Computed properties of CeYAu4In2 (P4/mmm)

This crystal was derived from CeAg2In (Fm-3m) by replacing 50% of the Ce by Y in an ordered pattern, then replacing Ag by Au.

Method
Structure relaxed by PBEsol in the program VASP. Also run on that structure: r2SCAN (VASP) and SOGGA11 (VASP). Relaxed separately: the machine-learned potential MACE-MPA-0.

Computing times, on virtual CPUs of a shared Intel Xeon server
Method | k-points | One run
PBEsol (VASP) | 8×8×6 | 4 min on 16 CPUs
SOGGA11 (VASP) | 8×8×6 | 14 min on 6 CPUs
r2SCAN (VASP) | 8×8×6 | 14 min on 6 CPUs
MACE-MPA-0 | n/a | under 1 s on 1 CPU
One run is the wall time to compute the 8-atom cell from scratch, at fixed geometry with those k-points, plus any analysis of its bands, orbitals and charges, which differs between methods.

SOGGA11 is a GGA of the Minnesota family, which keeps the gradient expansion to second order and was otherwise fitted to molecules. The density of states is a broadened average over interpolated bands, and can be 20% or more from the value at the Fermi level itself. The spins were started parallel, and another order may lie lower. A review of the runs doubts the spin moment per atom, density of states and formation energy from SOGGA11 (VASP), as the run may have ended in a false, metastable or unconverged electronic or spin state.

Structure
The crystal is tetragonal (P4/mmm). Its primitive cell in POSCAR format:
CeYAu4In2
1.0
0 3.4732 3.4732
0 -3.4732 3.4732
6.932 0 0
Au In Ce Y
4 2 1 1
Direct
0.5 0 0.2567
0 0.5 0.7433
0.5 0 0.7433
0 0.5 0.2567
0 0 0.5
0.5 0.5 0
0 0 0
0.5 0.5 0.5

Properties
Formation energy (eV/atom): PBEsol gives −0.668, MACE-MPA-0 gives −0.667
Spin moment per atom (μB): PBEsol gives 0.08, r2SCAN gives 0.12, SOGGA11 gives 0.00
Volume per atom (Å³): PBEsol gives 20.91, MACE-MPA-0 gives 22.26
Bulk modulus (GPa): MACE-MPA-0 gives 75
Density of states at E_F (states/eV per atom): PBEsol gives 1.02, r2SCAN gives 0.54, SOGGA11 gives 1.05

It has no band gap in PBEsol, and the states at the Fermi level are mainly Ce f. In GPAW, PBEsol gives a density of states at E_F of 1.20 states/eV per atom.

Stability
At 0 K, MACE-MPA-0 finds a vibration that is very soft or unstable.